Crystal record: YPb2 (I41/amd)

YPb2 was derived from YSi2 (I41/amd) by replacing Si by Pb.

How was it computed?
The geometry is from r2SCAN (our DFT code, 500 eV cutoff) under symmetry constraints. Values from the hybrid HSE06 (our DFT code) and PBEsol (our DFT code) follow a separate relaxation.

Computing times, on virtual CPUs of a shared AMD EPYC server
Method | k-points | One run
r2SCAN (our DFT code) | 9×9×9 | 1.7 min on 1 CPU
PBEsol (our DFT code) | 9×9×9 | 58 s on 1 CPU
r2SCAN+SOC (our DFT code) | 9×9×9 | 2.3 min on 2 CPUs
HSE06 (our DFT code) | 7×7×7 | 42 s on 8 CPUs
One run is the wall time to compute the 6-atom cell from scratch, at fixed geometry with those k-points, plus any analysis of its bands, orbitals and charges, which differs between methods.

The cell's proportions changed by 41% as it relaxed. A machine-learned potential finds that this structure, once disturbed, distorts and gains at least 183 meV per atom. HSE06 tends to make a metal's bands too wide and its moments too large, so a GGA is often nearer to measurement. The density of states is a broadened average over interpolated bands, and can be 20% or more from the value at the Fermi level itself.

What does the calculation predict?
Method | Formation energy (eV/atom) | Volume per atom (Å³) | Density of states at E_F (states/eV per atom) | Highest phonon at Γ (cm⁻¹)
r2SCAN | −0.264 | 31.21 | 0.65 | n/a
HSE06 | −0.229 | 31.16 | 0.51 | n/a
PBEsol | −0.179 | 30.21 | 0.71 | 122

It has no band gap in r2SCAN, and the states at the Fermi level are mainly Pb p and Y d. It has none in HSE06 either. GAM in the program VASP has no result, as its cell changes shape by over a third as it relaxes. The machine-learned potential PET-OMat-S has no result, as its cell changes shape by over a third as it relaxes.

What is known of its stability?
At 0 K, r2SCAN finds almost no stiffness against one strain, though local-orbital LDA in the program CP2K finds no imaginary vibration at the zone centre.

Where are the atoms?
The crystal is tetragonal (I41/amd). Its primitive cell in extended XYZ format, in Å:
6
Lattice="-4.2041 0 0 0 4.2041 0 2.102 -2.102 -10.5952" pbc="T T T"
Pb 0 0 -1.547
Pb -2.102 0 -3.751
Pb -2.102 0 -6.844
Pb -2.102 2.102 -9.049
Y 0 2.102 -5.298
Y -2.102 2.102 0